Relaxed structures: Mg3MnZn2O6

One point defect at a time was put into Mg3MnZn2O6: O vacancy (site 4 of 6); Mg vacancy (site 1 of 3); Mg-on-Zn antisite (site 2 of 2). The perfect cell has 36 atoms. Its lattice was held, and the atoms relaxed.

A neutral O vacancy (site 4 of 6) in Mg3MnZn2O6 (P3m1), 36-atom cell, spin-polarized, not the ground state, relaxed in PBEsol:
{"group": "P31m", "cell": {"a": 5.682, "c": 15.532}, "sites": [["Mg", "1a", 0, 0, 0.3346], ["Mg", "2b", "1/3", "2/3", 0.3382], ["Mg", "3c", 0, 0.3304, 0.833], ["Mg", "3c", 0, 0.3347, 0.1684], ["Mn", "3c", 0, 0.3068, 0.5057], ["O", "1a", 0, 0, 0.2069], ["O", "1a", 0, 0, 0.8723], ["O", "2b", "1/3", "2/3", 0.2092], ["O", "2b", "1/3", "2/3", 0.5372], ["O", "2b", "1/3", "2/3", 0.8697], ["O", "3c", 0, 0.328, 0.7036], ["O", "3c", 0, 0.3309, 0.3749], ["O", "3c", 0, 0.3346, 0.0394], ["Zn", "1a", 0, 0, 0.6479], ["Zn", "1a", 0, 0, 0.9996], ["Zn", "2b", "1/3", "2/3", 0.6675], ["Zn", "2b", "1/3", "2/3", 0.9978]]}

A neutral Mg vacancy (site 1 of 3) in Mg3MnZn2O6 (P3m1), 36-atom cell, spin-polarized, not the ground state, relaxed in PBEsol:
{"group": "P31m", "cell": {"a": 5.682, "c": 15.532}, "sites": [["Mg", "1a", 0, 0, 0.1632], ["Mg", "2b", "1/3", "2/3", 0.1612], ["Mg", "2b", "1/3", "2/3", 0.8444], ["Mg", "3c", 0, 0.6719, 0.3358], ["Mn", "1a", 0, 0, 0.5234], ["Mn", "2b", "1/3", "2/3", 0.5011], ["O", "1a", 0, 0, 0.0359], ["O", "1a", 0, 0, 0.3871], ["O", "1a", 0, 0, 0.6593], ["O", "2b", "1/3", "2/3", 0.0292], ["O", "2b", "1/3", "2/3", 0.3714], ["O", "2b", "1/3", "2/3", 0.7105], ["O", "3c", 0, 0.6592, 0.5239], ["O", "3c", 0, 0.6657, 0.8591], ["O", "3c", 0, 0.6683, 0.2059], ["Zn", "3c", 0, 0.6799, 0.986], ["Zn", "3c", 0, 0.6868, 0.7147]]}

A neutral Mg-on-Zn antisite (site 2 of 2) in Mg3MnZn2O6 (P3m1), 36-atom cell, spin-polarized, not the ground state, relaxed in PBEsol:
{"group": "P31m", "cell": {"a": 5.682, "c": 15.532}, "sites": [["Mg", "1a", 0, 0, 0.3316], ["Mg", "1a", 0, 0, 0.6706], ["Mg", "2b", "1/3", "2/3", 0.3313], ["Mg", "3c", 0, 0.333, 0.1658], ["Mg", "3c", 0, 0.3351, 0.8375], ["Mn", "3c", 0, 0.3336, 0.4989], ["O", "1a", 0, 0, 0.2044], ["O", "1a", 0, 0, 0.5427], ["O", "1a", 0, 0, 0.871], ["O", "2b", "1/3", "2/3", 0.2041], ["O", "2b", "1/3", "2/3", 0.5433], ["O", "2b", "1/3", "2/3", 0.8728], ["O", "3c", 0, 0.3326, 0.038], ["O", "3c", 0, 0.3327, 0.7092], ["O", "3c", 0, 0.3335, 0.3682], ["Zn", "1a", 0, 0, 0.9986], ["Zn", "2b", "1/3", "2/3", 0.6722], ["Zn", "2b", "1/3", "2/3", 0.9998]]}
